Nb4B2SnS (P-6m2)

The starting structure is a calculated one from the Open Quantum Materials Database.

How was it computed?
r2SCAN: meta-GGA DFT (our DFT code), gave the structure
PBEsol: plane-wave DFT (our DFT code), relaxed for itself
HSE12+SOC: hybrid DFT (our DFT code), relaxed for itself

Computing times, on virtual CPUs of a shared AMD EPYC server
Method | k-points | One run
r2SCAN (our DFT code) | 12×12×3 | 55 s on 1 CPU
PBEsol (our DFT code) | 12×12×3 | 30 s on 1 CPU
TM (VASP) | 12×12×3 | not given
MS2 (VASP) | 12×12×3 | not given
HSE06 (our DFT code) | 10×10×3 | 50 s on 4 CPUs
HSE12+SOC (our DFT code) | 10×10×3 | 2.4 min on 16 CPUs
One run is the wall time to compute the 8-atom cell from scratch, at fixed geometry with those k-points, plus any analysis of its bands, orbitals and charges, which differs between methods.

The formation energy's elemental references include the S8 molecule. The resistivity is only the part that phonons cause in a perfect, ordered crystal, by the Boltzmann equation with harmonic phonons and no thermal expansion. In tests, half of 74 compounds measured 1.1 to 2 times r2SCAN's value, or 1.2 to 2.1 times PBEsol's, in part from their defects. A quarter measured more, carbides often several times as much, and a few about a third less than was computed. The mean over directions is the inverse of the mean conductivity, and is near a polycrystal's value. HSE12+SOC tends to make a metal's bands too wide and its moments too large, so a GGA is often nearer to measurement. HSE12 is a refit of the screened hybrid HSE06, with more exact exchange.

Where are the atoms?
{"space_group": "P-6m2 (No. 187)", "abc_angstrom": [3.339, 3.339, 12.71], "angles": [90, 90, 120], "sites": [["B", "2h", 0.3333, 0.6667, 0.2694], ["S", "1b", 0, 0, 0.5], ["Nb", "2i", 0.6667, 0.3333, 0.365], ["Nb", "2g", 0, 0, 0.1788], ["Sn", "1e", 0.6667, 0.3333, 0]]}

What does the calculation predict?
Property | r2SCAN | PBEsol | HSE12+SOC
Formation energy (eV/atom) | −0.769 | −0.757 | n/a
Volume per atom (Å³) | 15.34 | 14.94 | 15.02
Resistivity from phonons at 300 K (mean over directions), in μΩ cm | 23.4 | 19.8 | n/a
Bulk modulus (GPa) | n/a | 180 | n/a

It has no band gap in r2SCAN, and the states at the Fermi level are mainly Nb d. It has none in HSE06 or HSE12+SOC either.

What is known of its stability?
At 0 K, r2SCAN finds no imaginary vibration in a supercell of 400 atoms.